Relaxed structures: Sr2SnO4

Biaxial strain was applied to Sr2SnO4 in the (100) plane. Positive strain is tensile. The atoms and the rest of the lattice relaxed, so that the only stress is the imposed one.

Sr2SnO4 (I4/mmm), -2% biaxial strain in the (100) plane, relaxed in PBEsol (GPAW):
{"group": "Immm", "cell": {"a": 3.973, "b": 4.102, "c": 12.299}, "sites": [["O", "2b", 0, 0.5, 0.5], ["O", "2d", 0, 0.5, 0], ["O", "4i", 0, 0, 0.1654], ["Sn", "2a", 0, 0, 0], ["Sr", "4i", 0, 0, 0.3547]]}

Sr2SnO4 (I4/mmm), -1% biaxial strain in the (100) plane, relaxed in PBEsol (GPAW):
{"group": "Immm", "cell": {"a": 4.014, "b": 4.077, "c": 12.425}, "sites": [["O", "2b", 0, 0.5, 0.5], ["O", "2d", 0, 0.5, 0], ["O", "4i", 0, 0, 0.1648], ["Sn", "2a", 0, 0, 0], ["Sr", "4i", 0, 0, 0.3543]]}

Sr2SnO4 (I4/mmm), +1% biaxial strain in the (100) plane, relaxed in PBEsol (GPAW):
{"group": "Immm", "cell": {"a": 4.033, "b": 4.095, "c": 12.676}, "sites": [["O", "2b", 0, 0.5, 0.5], ["O", "2d", 0, 0.5, 0], ["O", "4i", 0, 0, 0.1634], ["Sn", "2a", 0, 0, 0], ["Sr", "4i", 0, 0, 0.3537]]}

Sr2SnO4 (I4/mmm), +2% biaxial strain in the (100) plane, relaxed in PBEsol (GPAW):
{"group": "Immm", "cell": {"a": 4.014, "b": 4.135, "c": 12.801}, "sites": [["O", "2b", 0, 0.5, 0.5], ["O", "2d", 0, 0.5, 0], ["O", "4i", 0, 0, 0.1627], ["Sn", "2a", 0, 0, 0], ["Sr", "4i", 0, 0, 0.3536]]}

Sr2SnO4 (I4/mmm), +2% biaxial strain in the (100) plane, other dimensions held, relaxed in PBEsol (GPAW):
{"group": "Immm", "cell": {"a": 4.054, "b": 4.135, "c": 12.801}, "sites": [["O", "2b", 0, 0.5, 0.5], ["O", "2d", 0, 0.5, 0], ["O", "4i", 0, 0, 0.1626], ["Sn", "2a", 0, 0, 0], ["Sr", "4i", 0, 0, 0.3538]]}
